Relaxed structures: MoReS2Se2

In MoReS2Se2, every Re atom was replaced by Nb, Ta or W. Each began in the structure of MoReS2Se2, and the atoms and the lattice relaxed within its symmetry.

MoReS2Se2 (P-6m2), unstable to distortion according to a learned potential, relaxed in PBE+D3(BJ) (GPAW):
{"group": "P-6m2", "cell": {"a": 3.153, "c": 12.503}, "sites": [["Mo", "1b", 0, 0, 0.5], ["Re", "1c", "1/3", "2/3", 0], ["S", "2h", "1/3", "2/3", 0.3745], ["Se", "2g", 0, 0, 0.1408]]}

MoNbS2Se2 (P-6m2), held on the lattice of MoReS2Se2, relaxed in PBE+D3(BJ) (GPAW):
{"group": "P-6m2", "cell": {"a": 3.153, "c": 12.503}, "sites": [["Mo", "1b", 0, 0, 0.5], ["Nb", "1c", "1/3", "2/3", 0], ["S", "2h", "1/3", "2/3", 0.375], ["Se", "2g", 0, 0, 0.1437]]}
